Relaxed structures: CuInC2O6

Hydrostatic pressure was applied to CuInC2O6. The atoms and the lattice relaxed at each pressure.

CuInC2O6 (R-3), unstable to distortion according to a learned potential, relaxed in PBEsol (VASP):
{"group": "R-3", "cell": {"a": 4.791, "c": 15.584}, "sites": [["C", "6c", 0, 0, 0.2534], ["Cu", "3b", 0, 0, 0.5], ["In", "3a", 0, 0, 0], ["O", "18f", 0.0048, 0.7316, 0.2526]]}

CuInC2O6 (R-3), at 1.5 GPa, relaxed in PBEsol (VASP):
{"group": "R-3", "cell": {"a": 4.778, "c": 15.423}, "sites": [["C", "6c", 0, 0, 0.2531], ["Cu", "3b", 0, 0, 0.5], ["In", "3a", 0, 0, 0], ["O", "18f", 0.0055, 0.7315, 0.2522]]}

CuInC2O6 (R-3), at 3 GPa, relaxed in PBEsol (VASP):
{"group": "R-3", "cell": {"a": 4.765, "c": 15.287}, "sites": [["C", "6c", 0, 0, 0.2528], ["Cu", "3b", 0, 0, 0.5], ["In", "3a", 0, 0, 0], ["O", "18f", 0.0061, 0.7312, 0.2519]]}

CuInC2O6 (R-3), at 4.5 GPa, relaxed in PBEsol (VASP):
{"group": "R-3", "cell": {"a": 4.756, "c": 15.156}, "sites": [["C", "6c", 0, 0, 0.2525], ["Cu", "3b", 0, 0, 0.5], ["In", "3a", 0, 0, 0], ["O", "18f", 0.0065, 0.2754, 0.2516]]}
